Relaxed structures: ZnS

In ZnS, every Zn atom was replaced by Mg or Cd. Each began in the structure of ZnS, and the atoms and the lattice relaxed within its symmetry.

ZnS (R3m), relaxed in PBE (Quantum ESPRESSO):
{"group": "R3m", "cell": {"a": 3.844, "c": 75.402}, "sites": [["S", "3a", 0, 0, 0.0313], ["S", "3a", 0, 0, 0.1562], ["S", "3a", 0, 0, 0.3229], ["S", "3a", 0, 0, 0.4063], ["S", "3a", 0, 0, 0.5312], ["S", "3a", 0, 0, 0.6146], ["S", "3a", 0, 0, 0.7812], ["S", "3a", 0, 0, 0.9063], ["Zn", "3a", 0, 0, 0], ["Zn", "3a", 0, 0, 0.125], ["Zn", "3a", 0, 0, 0.2916], ["Zn", "3a", 0, 0, 0.3751], ["Zn", "3a", 0, 0, 0.5], ["Zn", "3a", 0, 0, 0.5833], ["Zn", "3a", 0, 0, 0.75], ["Zn", "3a", 0, 0, 0.875]]}

MgS (R3m), relaxed in PBE (Quantum ESPRESSO):
{"group": "R3m", "cell": {"a": 4.032, "c": 78.693}, "sites": [["Mg", "3a", 0, 0, 0.1249], ["Mg", "3a", 0, 0, 0.2501], ["Mg", "3a", 0, 0, 0.4168], ["Mg", "3a", 0, 0, 0.5], ["Mg", "3a", 0, 0, 0.6252], ["Mg", "3a", 0, 0, 0.7084], ["Mg", "3a", 0, 0, 0.875], ["Mg", "3a", 0, 0, 0], ["S", "3a", 0, 0, 0.0936], ["S", "3a", 0, 0, 0.2187], ["S", "3a", 0, 0, 0.3854], ["S", "3a", 0, 0, 0.4686], ["S", "3a", 0, 0, 0.5938], ["S", "3a", 0, 0, 0.677], ["S", "3a", 0, 0, 0.8437], ["S", "3a", 0, 0, 0.9687]]}

MgS (R3m), relaxed in PBEsol (SIESTA):
{"group": "R3m", "cell": {"a": 4.033, "c": 78.622}, "sites": [["Mg", "3a", 0, 0, 0.1249], ["Mg", "3a", 0, 0, 0.2501], ["Mg", "3a", 0, 0, 0.4168], ["Mg", "3a", 0, 0, 0.5], ["Mg", "3a", 0, 0, 0.6252], ["Mg", "3a", 0, 0, 0.7084], ["Mg", "3a", 0, 0, 0.8751], ["Mg", "3a", 0, 0, 0], ["S", "3a", 0, 0, 0.0936], ["S", "3a", 0, 0, 0.2187], ["S", "3a", 0, 0, 0.3854], ["S", "3a", 0, 0, 0.4686], ["S", "3a", 0, 0, 0.5938], ["S", "3a", 0, 0, 0.677], ["S", "3a", 0, 0, 0.8437], ["S", "3a", 0, 0, 0.9687]]}

CdS (R3m), relaxed in PBE (Quantum ESPRESSO):
{"group": "R3m", "cell": {"a": 4.199, "c": 82.193}, "sites": [["Cd", "3a", 0, 0, 0], ["Cd", "3a", 0, 0, 0.125], ["Cd", "3a", 0, 0, 0.2916], ["Cd", "3a", 0, 0, 0.375], ["Cd", "3a", 0, 0, 0.5], ["Cd", "3a", 0, 0, 0.5833], ["Cd", "3a", 0, 0, 0.75], ["Cd", "3a", 0, 0, 0.875], ["S", "3a", 0, 0, 0.0313], ["S", "3a", 0, 0, 0.1563], ["S", "3a", 0, 0, 0.3229], ["S", "3a", 0, 0, 0.4063], ["S", "3a", 0, 0, 0.5313], ["S", "3a", 0, 0, 0.6146], ["S", "3a", 0, 0, 0.7813], ["S", "3a", 0, 0, 0.9063]]}

CdS (R3m), relaxed in PBEsol (SIESTA):
{"group": "R3m", "cell": {"a": 4.107, "c": 80.344}, "sites": [["Cd", "3a", 0, 0, 0], ["Cd", "3a", 0, 0, 0.125], ["Cd", "3a", 0, 0, 0.25], ["Cd", "3a", 0, 0, 0.4167], ["Cd", "3a", 0, 0, 0.5], ["Cd", "3a", 0, 0, 0.625], ["Cd", "3a", 0, 0, 0.7084], ["Cd", "3a", 0, 0, 0.875], ["S", "3a", 0, 0, 0.0937], ["S", "3a", 0, 0, 0.2187], ["S", "3a", 0, 0, 0.3854], ["S", "3a", 0, 0, 0.4687], ["S", "3a", 0, 0, 0.5937], ["S", "3a", 0, 0, 0.6771], ["S", "3a", 0, 0, 0.8437], ["S", "3a", 0, 0, 0.9687]]}
